Relaxed structures: GaNb4Se8

The amount of Te in GaNb4Se8 was varied, by putting it in place of one Se atom (3-fold site) in cells of 52 and 13 atoms. In each cell the atoms and the lattice relaxed.

GaNb4Se8 (F-43m), relaxed in r2SCAN (VASP):
{"group": "F-43m", "cell": {"a": 10.485}, "sites": [["Ga", "4d", 0.25, 0.25, 0.75], ["Nb", "16e", 0.1473, 0.1473, 0.1473], ["Se", "16e", 0.1157, 0.1157, 0.3844], ["Se", "16e", 0.1159, 0.1159, 0.8841]]}

GaNb4Se8 (F-43m), relaxed in LAK (VASP):
{"group": "F-43m", "cell": {"a": 10.691}, "sites": [["Ga", "4d", 0.25, 0.25, 0.75], ["Nb", "16e", 0.1477, 0.1477, 0.1477], ["Se", "16e", 0.1165, 0.1165, 0.8835], ["Se", "16e", 0.1169, 0.1169, 0.3831]]}

Te substituting for Se (3-fold site) in GaNb4Se8 (F-43m), 3.12% Te, relaxed in r2SCAN (VASP):
{"group": "R3m", "cell": {"a": 14.9, "c": 18.099}, "sites": [["Ga", "3a", 0, 0, 0.7483], ["Ga", "9b", 0.0032, 0.5016, 0.7458], ["Nb", "3a", 0, 0, 0.1509], ["Nb", "9b", 0.0713, 0.1427, 0.2799], ["Nb", "9b", 0.1691, 0.3382, 0.4846], ["Nb", "9b", 0.1995, 0.0998, 0.9477], ["Nb", "18c", 0.0258, 0.2695, 0.6179], ["Se", "3a", 0, 0, 0.8829], ["Se", "9b", 0.0035, 0.5018, 0.3824], ["Se", "9b", 0.0763, 0.1525, 0.0377], ["Se", "9b", 0.0795, 0.1589, 0.5449], ["Se", "9b", 0.1674, 0.3349, 0.2148], ["Se", "9b", 0.1806, 0.0903, 0.7055], ["Se", "9b", 0.1812, 0.0906, 0.2061], ["Se", "18c", 0.013, 0.2555, 0.3737], ["Se", "18c", 0.017, 0.2592, 0.8715], ["Te", "3a", 0, 0, 0.3912]]}

Te substituting for Se (3-fold site) in GaNb4Se8 (F-43m), 3.12% Te, relaxed in PBE (VASP):
{"group": "R3m", "cell": {"a": 14.949, "c": 18.198}, "sites": [["Ga", "3a", 0, 0, 0.7487], ["Ga", "9b", 0.0023, 0.5012, 0.7468], ["Nb", "3a", 0, 0, 0.1502], ["Nb", "9b", 0.0708, 0.1415, 0.2804], ["Nb", "9b", 0.1688, 0.3377, 0.4836], ["Nb", "9b", 0.1989, 0.0994, 0.9484], ["Nb", "18c", 0.0269, 0.2689, 0.618], ["Se", "3a", 0, 0, 0.8845], ["Se", "9b", 0.0023, 0.5012, 0.3831], ["Se", "9b", 0.0756, 0.1512, 0.0374], ["Se", "9b", 0.0792, 0.1585, 0.5434], ["Se", "9b", 0.1674, 0.3348, 0.2166], ["Se", "9b", 0.1812, 0.0906, 0.2056], ["Se", "9b", 0.1818, 0.0909, 0.7047], ["Se", "18c", 0.0147, 0.2564, 0.373], ["Se", "18c", 0.0164, 0.2587, 0.8715], ["Te", "3a", 0, 0, 0.392]]}

Te substituting for Se (3-fold site) in GaNb4Se8 (F-43m), 12.5% Te, relaxed in r2SCAN (VASP):
{"group": "R3m", "cell": {"a": 7.498, "c": 18.133}, "sites": [["Ga", "3a", 0, 0, 0.2579], ["Nb", "3a", 0, 0, 0.846], ["Nb", "9b", 0.0469, 0.5234, 0.3861], ["Se", "3a", 0, 0, 0.1216], ["Se", "9b", 0.0283, 0.5142, 0.1248], ["Se", "9b", 0.0294, 0.5147, 0.6275], ["Te", "3a", 0, 0, 0.6093]]}

Te substituting for Se (3-fold site) in GaNb4Se8 (F-43m), 12.5% Te, relaxed in PBE (VASP):
{"group": "R3m", "cell": {"a": 7.511, "c": 18.268}, "sites": [["Ga", "3a", 0, 0, 0.2556], ["Nb", "3a", 0, 0, 0.8485], ["Nb", "9b", 0.0507, 0.5253, 0.3853], ["Se", "3a", 0, 0, 0.119], ["Se", "9b", 0.0271, 0.5136, 0.126], ["Se", "9b", 0.032, 0.516, 0.6283], ["Te", "3a", 0, 0, 0.6082]]}

Te substituting for Se (3-fold site) in GaNb4Se8 (F-43m), 12.5% Te, relaxed in PBEsol (GPAW):
{"group": "R3m", "cell": {"a": 7.389, "c": 17.978}, "sites": [["Ga", "3a", 0, 0, 0.2557], ["Nb", "3a", 0, 0, 0.849], ["Nb", "9b", 0.0501, 0.5251, 0.3852], ["Se", "3a", 0, 0, 0.1188], ["Se", "9b", 0.0307, 0.5154, 0.1265], ["Se", "9b", 0.0333, 0.5167, 0.6282], ["Te", "3a", 0, 0, 0.6069]]}

Te substituting for Se (3-fold site) in GaNb4Se8 (F-43m), 12.5% Te, relaxed in LAK (VASP):
{"group": "R3m", "cell": {"a": 7.66, "c": 18.463}, "sites": [["Ga", "3a", 0, 0, 0.2596], ["Nb", "3a", 0, 0, 0.8427], ["Nb", "9b", 0.0431, 0.5215, 0.3873], ["Se", "3a", 0, 0, 0.123], ["Se", "9b", 0.0272, 0.5136, 0.1233], ["Se", "9b", 0.0276, 0.5138, 0.627], ["Te", "3a", 0, 0, 0.612]]}
